Computed properties of CuAgBrI (R3m)

This crystal was modelled from NaAgBrI (R3m; itself made from AgBr by substitution) by replacing Na by Cu.

PBE: plane-wave DFT (GPAW), gave the structure
MACE-MPA-0: machine-learned potential, relaxed for itself
MS2: meta-GGA DFT (VASP), at the PBE geometry

Computing times, on virtual CPUs of a shared server
Method | k-points | One run
PBE (GPAW) | 8×8×8 | 2.4 min on 2 CPUs
MS2 (VASP) | 8×8×8 | not given
MACE-MPA-0 | n/a | under 1 s on 1 CPU
One run is the wall time to compute the 4-atom cell from scratch, at fixed geometry with those k-points, plus any analysis of its bands, orbitals and charges, which differs between methods.

An atom moved by 1.6 Å as the cell relaxed, so its bonds may not be those that it was built with. Spin-orbit coupling is left out of the properties listed below, though the crystal holds I. The formation energy's elemental references include the Br2 molecule and the I2 molecule.

data_CuAgBrI
_symmetry_space_group_name_H-M 'R3m'
_symmetry_Int_Tables_number 160
_cell_length_a 4.363
_cell_length_b 4.363
_cell_length_c 21.706
_cell_angle_alpha 90
_cell_angle_beta 90
_cell_angle_gamma 120
loop_
_atom_site_label
_atom_site_fract_x
_atom_site_fract_y
_atom_site_fract_z
Cu1 0 0 0.5641
Br1 0 0 0.6793
Ag1 0 0 0.0634
I1 0 0 0.1932

Cu has 1 Br at 2.50 and 3 I at 2.65 Å; Ag has 3 Br at 2.75 and 1 I at 2.82 Å.

Property | Method and value
Band gap (eV) | PBE gives 0.65, MS2 gives 0.87
Formation energy (eV/atom) | PBE gives −0.340, MACE-MPA-0 gives −0.388
Volume per atom (Å³) | PBE gives 29.82, MACE-MPA-0 gives 29.60
Bulk modulus (GPa) | MACE-MPA-0 gives 34
Harmonic-mean electron mass (m_e) | PBE gives 0.161
Harmonic-mean hole mass (m_e) | PBE gives 0.48

In PBE the gap is direct; the valence edge is mainly Cu d and I p.

At 0 K, MACE-MPA-0 finds no imaginary vibration in a supercell of 16 atoms.